Relaxed structures: CoPtNiAl3

In CoPtNiAl3, every Co atom was replaced by Cu or Mo. Each began in the structure of CoPtNiAl3, and the atoms and the lattice relaxed within its symmetry.

CoPtNiAl3 (Amm2), spin-polarized, relaxed in r2SCAN (VASP):
{"group": "Amm2", "cell": {"a": 3.062, "b": 4.076, "c": 12.19}, "sites": [["Al", "2b", 0.5, 0, 0.1747], ["Al", "2b", 0.5, 0, 0.4982], ["Al", "2b", 0.5, 0, 0.8264], ["Co", "2a", 0, 0, 0.334], ["Ni", "2a", 0, 0, 0.6645], ["Pt", "2a", 0, 0, 0.0022]]}

CuPtNiAl3 (Amm2), relaxed in PBEsol (VASP):
{"group": "Amm2", "cell": {"a": 3.068, "b": 4.127, "c": 12.332}, "sites": [["Al", "2b", 0.5, 0, 0.1705], ["Al", "2b", 0.5, 0, 0.5059], ["Al", "2b", 0.5, 0, 0.8246], ["Cu", "2a", 0, 0, 0.3356], ["Ni", "2a", 0, 0, 0.6651], ["Pt", "2a", 0, 0, 0.9983]]}

MoPtNiAl3 (Amm2), relaxed in PBEsol (VASP):
{"group": "Amm2", "cell": {"a": 3.435, "b": 3.934, "c": 12.185}, "sites": [["Al", "2b", 0.5, 0, 0.1674], ["Al", "2b", 0.5, 0, 0.5002], ["Al", "2b", 0.5, 0, 0.8281], ["Mo", "2a", 0, 0, 0.3305], ["Ni", "2a", 0, 0, 0.6624], ["Pt", "2a", 0, 0, 0.0113]]}

MoPtNiAl3 (Amm2), held on the lattice of CoPtNiAl3, relaxed in r2SCAN (VASP):
{"group": "Amm2", "cell": {"a": 3.061, "b": 4.076, "c": 12.191}, "sites": [["Al", "2b", 0.5, 0, 0.1671], ["Al", "2b", 0.5, 0, 0.5061], ["Al", "2b", 0.5, 0, 0.8242], ["Mo", "2a", 0, 0, 0.3342], ["Ni", "2a", 0, 0, 0.6624], ["Pt", "2a", 0, 0, 0.0061]]}

MoPtNiAl3 (Amm2), held on the lattice of CoPtNiAl3, relaxed in PBEsol (VASP):
{"group": "Amm2", "cell": {"a": 2.997, "b": 4.101, "c": 12.243}, "sites": [["Al", "2b", 0.5, 0, 0.1671], ["Al", "2b", 0.5, 0, 0.5069], ["Al", "2b", 0.5, 0, 0.8236], ["Mo", "2a", 0, 0, 0.335], ["Ni", "2a", 0, 0, 0.6627], ["Pt", "2a", 0, 0, 0.0046]]}
